Relaxed structures: CaCuF5

The amount of O in CaCuF5 was varied, by putting it in place of one F atom (site 1 of 3) in cells of 28 and 14 atoms. In each cell the atoms and the lattice relaxed.

CaCuF5 (C2/c), spin-polarized, not the ground state, relaxed in PBEsol (doubtful):
{"group": "C2/c", "cell": {"a": 8.885, "b": 6.318, "c": 7.623, "beta": 115.44}, "sites": [["Ca", "4e", 0, 0.4532, 0.75], ["Cu", "4a", 0, 0, 0], ["F", "4e", 0, 0.0645, 0.75], ["F", "8f", 0.0114, 0.2984, 0.4767], ["F", "8f", 0.2267, 0.0188, 0.1157]]}

CaCuF5 (C2/c), spin-polarized, not the ground state, relaxed in r2SCAN+D3(BJ)-ATM:
{"group": "C2/c", "cell": {"a": 8.886, "b": 6.388, "c": 7.455, "beta": 114.96}, "sites": [["Ca", "4e", 0, 0.454, 0.75], ["Cu", "4a", 0, 0, 0], ["F", "4e", 0, 0.0784, 0.75], ["F", "8f", 0.0146, 0.2918, 0.4722], ["F", "8f", 0.228, 0.0236, 0.1187]]}

CaCuF5 (C2/c), spin-polarized, not the ground state, relaxed in HSE06:
{"group": "C2/c", "cell": {"a": 8.917, "b": 6.429, "c": 7.505, "beta": 114.93}, "sites": [["Ca", "4e", 0, 0.4557, 0.75], ["Cu", "4a", 0, 0, 0], ["F", "4e", 0, 0.0751, 0.75], ["F", "8f", 0.0107, 0.29, 0.4718], ["F", "8f", 0.2271, 0.0185, 0.1164]]}

O substituting for F (site 1 of 3) in CaCuF5 (C2/c), 5% O, spin-polarized, not the ground state, relaxed in r2SCAN:
28
Lattice="0 -6.419 0 -1.241 3.2095 -6.7934 8.9169 0 0.0778" pbc="T T T"
Cu -1.24 3.194 -6.791
Cu 3.208 0.002 -6.742
F 3.009 -1.869 -6.593
F 7.449 1.325 -6.523
F 0.407 -3.379 -5.961
F 4.84 -0.134 -5.882
Ca 2.413 -3.429 -5.066
O 2.413 0.521 -5.066
F 6.872 -2.716 -5.027
Ca 6.872 -0.311 -5.027
F 4.419 -3.379 -4.17
F -0.014 -0.134 -4.249
F 1.817 -1.869 -3.538
F 6.294 1.325 -3.53
Cu 1.618 0.002 -3.39
Cu 6.066 -3.225 -3.341
F 1.406 -4.538 -3.182
F 5.853 -1.352 -3.156
F 3.305 0.157 -2.643
F 7.715 -3.07 -2.525
F 5.261 -3.706 -1.672
Ca 0.787 -2.919 -1.68
F 0.806 -0.496 -1.667
Ca 5.28 0.29 -1.658
F 2.762 -3.052 -0.695
F 7.269 0.14 -0.735
F 0.214 -4.562 -0.182
F 4.661 -1.329 -0.157

O substituting for F (site 1 of 3) in CaCuF5 (C2/c), 5% O, spin-polarized, not the ground state, relaxed in PBEsol (doubtful):
28
Lattice="0 -6.3781 0 -1.222 3.189 -6.8186 8.9017 0 0.0559" pbc="T T T"
Cu 3.201 -0.002 -6.742
F 3.036 -1.905 -6.634
F 7.478 1.303 -6.604
F 0.434 -3.338 -6.02
F 4.838 -0.116 -5.905
Ca 2.422 -3.453 -5.093
F 6.873 -2.703 -5.065
Ca 6.873 -0.299 -5.065
O 2.422 0.353 -5.093
F 0.005 -0.116 -4.281
F 4.41 -3.338 -4.166
F 1.807 -1.905 -3.552
F 6.267 1.303 -3.526
Cu 6.058 -3.19 -3.357
Cu 1.642 -0.002 -3.444
F 1.441 -4.49 -3.241
F 5.872 -1.3 -3.19
F 3.313 0.142 -2.681
F 7.707 -3.055 -2.549
Ca 0.789 -2.89 -1.702
F 0.828 -0.43 -1.73
Ca 5.277 0.299 -1.666
F 5.237 -3.619 -1.638
F 7.26 0.134 -0.763
F 2.752 -3.047 -0.686
F 0.194 -4.489 -0.177
F 4.624 -1.301 -0.126
Cu 0.007 -0.001 -0.011

O substituting for F (site 1 of 3) in CaCuF5 (C2/c), 5% O, spin-polarized, not the ground state, relaxed in r2SCAN+D3(BJ)-ATM:
28
Lattice="0 -6.4019 0 -1.2379 3.201 -6.7761 8.899 0 0.0769" pbc="T T T"
Cu -1.237 3.186 -6.773
Cu 3.202 0.001 -6.725
F 2.992 -1.866 -6.578
F 7.422 1.32 -6.51
F 0.406 -3.382 -5.942
F 4.829 -0.143 -5.863
Ca 2.409 -3.423 -5.053
O 2.409 0.523 -5.053
F 6.858 -2.707 -5.015
Ca 6.858 -0.313 -5.015
F 4.411 -3.382 -4.165
F -0.012 -0.143 -4.243
F 1.826 -1.866 -3.528
F 6.294 1.32 -3.52
Cu 1.615 0.001 -3.381
Cu 6.054 -3.216 -3.333
F 1.393 -4.525 -3.175
F 5.829 -1.347 -3.15
F 3.298 0.167 -2.635
F 7.699 -3.049 -2.515
F 5.248 -3.698 -1.666
Ca 0.785 -2.909 -1.676
F 0.807 -0.497 -1.665
Ca 5.27 0.292 -1.654
F 2.757 -3.034 -0.696
F 7.256 0.152 -0.739
F 0.226 -4.548 -0.18
F 4.662 -1.324 -0.156

O substituting for F (site 1 of 3) in CaCuF5 (C2/c), 5% O, spin-polarized, not the ground state, relaxed in HSE06 (doubtful: the run may have ended in a false, metastable or unconverged electronic or spin state):
28
Lattice="0 -6.4358 0 -1.2243 3.2179 -6.8473 8.9289 0 0.0543" pbc="T T T"
Cu 3.234 0.018 -6.817
Cu 7.698 3.204 -6.783
F 3.082 -1.881 -6.699
F 7.5 1.336 -6.595
F 0.418 -3.349 -6.019
F 4.832 -0.073 -5.932
Ca 2.43 -3.386 -5.115
F 6.895 -2.732 -5.088
Ca 6.895 -0.299 -5.088
O 2.43 0.235 -5.115
F 0.028 -0.073 -4.299
F 4.442 -3.349 -4.211
F 6.29 1.336 -3.581
F 1.779 -1.881 -3.531
Cu 6.092 -3.232 -3.393
Cu 1.626 0.018 -3.414
F 1.487 -4.534 -3.27
F 5.909 -1.358 -3.197
F 3.316 0.135 -2.728
F 7.748 -3.109 -2.593
F 5.295 -3.667 -1.73
Ca 0.796 -2.939 -1.702
F 0.789 -0.449 -1.653
Ca 5.289 0.279 -1.681
F 2.768 -3.083 -0.655
F 7.265 0.109 -0.736
F 0.176 -4.576 -0.186
F 4.598 -1.316 -0.113

O substituting for F (site 1 of 3) in CaCuF5 (C2/c), 10% O, spin-polarized, not the ground state, relaxed in r2SCAN:
14
Lattice="4.4651 -3.2183 0.0398 4.4651 3.2183 0.0398 -3.2209 0 6.7568" pbc="T T T"
Cu 4.457 3.204 0.054
F 4.238 1.332 0.206
F 1.623 -0.16 0.885
O 3.66 -2.71 1.729
Ca 3.66 -0.238 1.729
F 5.697 -0.16 2.573
F 3.082 1.332 3.252
Cu 2.863 3.204 3.404
F 2.648 -1.347 3.609
F 0.085 0.157 4.111
Ca 2.049 0.29 5.107
F 2.049 2.723 5.107
F 4.013 0.157 6.104
F 1.451 -1.347 6.606

O substituting for F (site 1 of 3) in CaCuF5 (C2/c), 10% O, spin-polarized, not the ground state, relaxed in PBEsol (doubtful):
14
Lattice="4.436 -3.2165 0.0599 4.436 3.2165 0.0599 -3.1686 0 6.6703" pbc="T T T"
Cu 8.84 -0.003 0.175
F 4.212 1.307 0.227
F 1.613 -0.149 0.856
O 3.644 -2.766 1.728
Ca 3.644 -0.293 1.728
F 5.674 -0.149 2.599
F 3.076 1.307 3.228
Cu -1.552 -0.003 3.28
F 2.663 -1.318 3.567
F 0.088 0.145 4.091
Ca 2.06 0.321 5.063
F 2.06 2.774 5.063
F 4.031 0.145 6.034
F 1.456 -1.318 6.558

O substituting for F (site 1 of 3) in CaCuF5 (C2/c), 10% O, spin-polarized, not the ground state, relaxed in r2SCAN+D3(BJ)-ATM (doubtful):
14
Lattice="4.464 -3.205 0.0324 4.464 3.205 0.0324 -3.231 0 6.7371" pbc="T T T"
Cu 4.462 3.195 0.043
F 4.23 1.323 0.19
F 1.631 -0.175 0.866
O 3.656 -2.706 1.717
Ca 3.656 -0.252 1.717
F 5.681 -0.175 2.568
F 3.083 1.323 3.243
Cu 2.85 3.195 3.39
F 2.618 -1.339 3.596
F 0.07 0.176 4.104
Ca 2.041 0.292 5.085
F 2.041 2.714 5.085
F 4.011 0.176 6.066
F 1.464 -1.339 6.575

O substituting for F (site 1 of 3) in CaCuF5 (C2/c), 10% O, spin-polarized, not the ground state, relaxed in HSE06:
14
Lattice="4.4712 -3.2312 0.0339 4.4712 3.2312 0.0339 -3.2345 0 6.8012" pbc="T T T"
Cu 4.465 3.218 0.041
F 4.275 1.348 0.206
F 1.624 -0.127 0.871
O 3.663 -2.731 1.734
Ca 3.663 -0.226 1.734
F 5.701 -0.127 2.598
F 3.05 1.348 3.262
Cu 2.86 3.218 3.427
F 2.673 -1.364 3.631
F 0.074 0.126 4.134
Ca 2.045 0.274 5.135
F 2.045 2.746 5.135
F 4.017 0.126 6.136
F 1.417 -1.364 6.639
